Relaxed structures: Pt2Cu5Zn

In Pt2Cu5Zn, one Cu atom in 20 (site 3 of 3) was replaced by Mn or Ga. All runs used one cell of 32 atoms, in which the atoms and the lattice relaxed.

Pt2Cu5Zn (Pbam), relaxed in PBEsol:
{"group": "Pbam", "cell": {"a": 5.232, "b": 10.47, "c": 3.652}, "sites": [["Cu", "2b", 0, 0, 0.5], ["Cu", "4g", 0.2418, 0.1277, 0], ["Cu", "4h", 0.0065, 0.7514, 0.5], ["Pt", "4g", 0.2444, 0.3764, 0], ["Zn", "2d", 0, 0.5, 0.5]]}

Mn substituting for Cu (site 3 of 3) in Pt2Cu5Zn (Pbam), 1 in 20, spin-polarized, relaxed in PBEsol:
32
Lattice="-5.2348 -0.0041 -3.6686 5.2348 0.0041 -3.6686 -0.0083 -10.4748 0" pbc="T T T"
Zn -2.612 -10.459 -5.503
Cu -0.011 -10.453 -5.503
Zn 2.598 -10.462 -5.503
Cu -0.038 -7.872 -5.503
Cu 2.573 -7.838 -5.503
Zn -0.011 -5.284 -5.503
Cu -2.618 -5.248 -5.503
Cu 2.6 -5.246 -5.503
Cu -2.6 -2.622 -5.503
Mn 0.035 -2.592 -5.503
Pt -1.342 -9.173 -3.66
Pt 3.893 -9.169 -3.677
Cu -3.972 -9.14 -3.674
Cu 1.262 -9.136 -3.663
Cu -1.357 -6.576 -3.66
Cu 3.878 -6.572 -3.677
Pt -3.96 -6.544 -3.679
Pt 1.275 -6.54 -3.659
Cu -3.875 -3.918 -3.675
Pt -1.279 -3.942 -3.679
Cu 1.359 -3.914 -3.663
Pt 3.956 -3.938 -3.658
Pt -3.902 -1.297 -3.671
Cu -1.28 -1.323 -3.655
Pt 1.333 -1.293 -3.666
Cu 3.955 -1.319 -3.683
Cu -0.001 -10.47 -1.834
Cu -0.038 -7.87 -1.834
Cu 2.588 -7.839 -1.834
Zn -0.013 -5.239 -1.834
Cu -2.575 -2.649 -1.834
Cu 0.028 -2.609 -1.834

Ga substituting for Cu (site 3 of 3) in Pt2Cu5Zn (Pbam), 1 in 20, relaxed in PBEsol:
32
Lattice="-5.2422 0.0245 -3.6642 5.2422 -0.0245 -3.6642 0.049 -10.4805 0" pbc="T T T"
Zn 2.649 -10.467 -5.496
Cu 0.025 -10.436 -5.496
Cu 0.01 -7.883 -5.496
Cu 2.622 -7.854 -5.496
Zn 0.034 -5.326 -5.496
Cu -2.58 -5.245 -5.496
Ga 0.029 -2.574 -5.496
Pt -1.301 -9.167 -3.658
Cu 1.308 -9.151 -3.656
Pt 3.942 -9.192 -3.671
Cu -3.934 -9.126 -3.673
Cu -1.31 -6.57 -3.654
Pt 1.326 -6.553 -3.655
Cu 3.932 -6.595 -3.675
Pt -3.916 -6.529 -3.674
Cu -3.835 -3.915 -3.671
Pt -1.232 -3.924 -3.7
Cu 1.407 -3.939 -3.657
Pt 1.316 -1.316 -3.684
Cu 3.939 -1.326 -3.689
Pt 4.01 -3.949 -3.628
Pt -3.926 -1.291 -3.644
Cu -1.303 -1.301 -3.64
Cu 0.045 -10.476 -1.832
Zn 2.646 -10.483 -1.832
Cu 0.007 -7.874 -1.832
Cu 2.637 -7.861 -1.832
Cu -2.57 -5.232 -1.832
Zn 0.029 -5.237 -1.832
Cu -2.545 -2.646 -1.832
Cu 0.039 -2.61 -1.832
Cu 2.623 -2.627 -1.832
